Ca2MnO3F (P4/nmm)

The starting structure is that of Sr2FeO3F (P4/nmm), with Fe replaced by Mn, and Sr replaced by Ca.

Method
VASP relaxed the atoms and the lattice in PBE+U, with PBE PAW potentials (O, F, Ca_pv, Mn_pv), a 520 eV cutoff, Gaussian smearing of 0.05 eV, U = 3.9 eV on Mn d and 6×6×2 k-points along the computed cell's own vectors. r2SCAN was run once at that geometry, with no U, from the same starting spins. The spins are collinear and spin–orbit coupling is left out, so no moment has an orbital part. An atom's moment is the part within a sphere round it, so the atoms' moments needn't add up to the cell's. In a test, such moments on V to Ni lay typically 0.2 to 0.4 μB from measured ordered moments. In a test, a search of spin orders like the one below ended with antiparallel spins for three in four known antiferromagnets, and with parallel ones for seven in eight ferromagnets.

Computing times, on virtual CPUs of a shared server
Method | k-points | Work | Runs | Total CPU time
PBE+U (VASP) | 6×6×2 | 1 cell of 14 atoms, relaxed | 7 | 4.1 h
r2SCAN (VASP) | 6×6×2 | 1 cell of 14 atoms, fixed geometry | 1 | 35 min
A total includes any relaxation, mostly from another method's geometry, and further runs for band edges, spin states, other properties or references, whose cells and meshes can differ.

In a metal, r2SCAN tends to overstate moments. The PBE+U formation energy is against the pure elements, each relaxed by the same method but with no U on Mn. It includes the fitted corrections of Wang et al. (2021) that the Materials Project uses: −0.687 eV for each O, −0.462 eV for each F and −1.668 eV for each Mn. In a test on known compounds, such values lay typically 0.05 eV per atom from measured enthalpies, and over 0.18 in one case of ten. It doesn't show whether the crystal is stable against other compounds.

Results
Property | Method and value
Net spin moment of the 14-atom cell | PBE+U gives 8.00 μB, r2SCAN gives 8.00 μB
Formation energy | PBE+U gives −3.007 eV/atom
Volume | PBE+U gives 12.97 Å³ per atom

In PBE+U the state given has parallel spins, and no gap or one of under 0.1 eV. Its spins started with sizes of 5 μB on Mn. The crystal was first relaxed from a start with parallel spins, and two other patterns of signs were then tried at that geometry. The first state is the one given. The nearest other had antiparallel spins that cancel, and lay within 1 meV per atom of Mn of it, above or below. So small a difference leaves the true order open. The relaxation kept the symmetry of the atoms and their starting spins. Any distortions of under 0.02 Å were then averaged out.

Structure
The crystal is tetragonal (P4/nmm). Its 14-atom cell in POSCAR format:
Ca2MnO3F
1.0
3.7773 0 0
0 3.7773 0
0 0 12.7229
O F Ca Mn
6 2 4 2
Direct
0 0 0.2636
0 0 0.7364
0.5 0.5 0.2636
0.5 0.5 0.7364
0.5 0 0.0776
0 0.5 0.9224
0.5 0 0.4418
0 0.5 0.5582
0 0.5 0.0967
0.5 0 0.9033
0 0.5 0.3783
0.5 0 0.6217
0.5 0 0.2386
0 0.5 0.7614

Spin moments in μB, in the same order of atoms:
PBE+U: −0.01 −0.01 −0.01 −0.01 0.08 0.08 0.01 0.01 0.01 0.01 0.02 0.02 3.78 3.78
r2SCAN: 0.03 0.03 0.03 0.03 0.11 0.11 0.01 0.01 0.01 0.01 0.02 0.02 3.64 3.64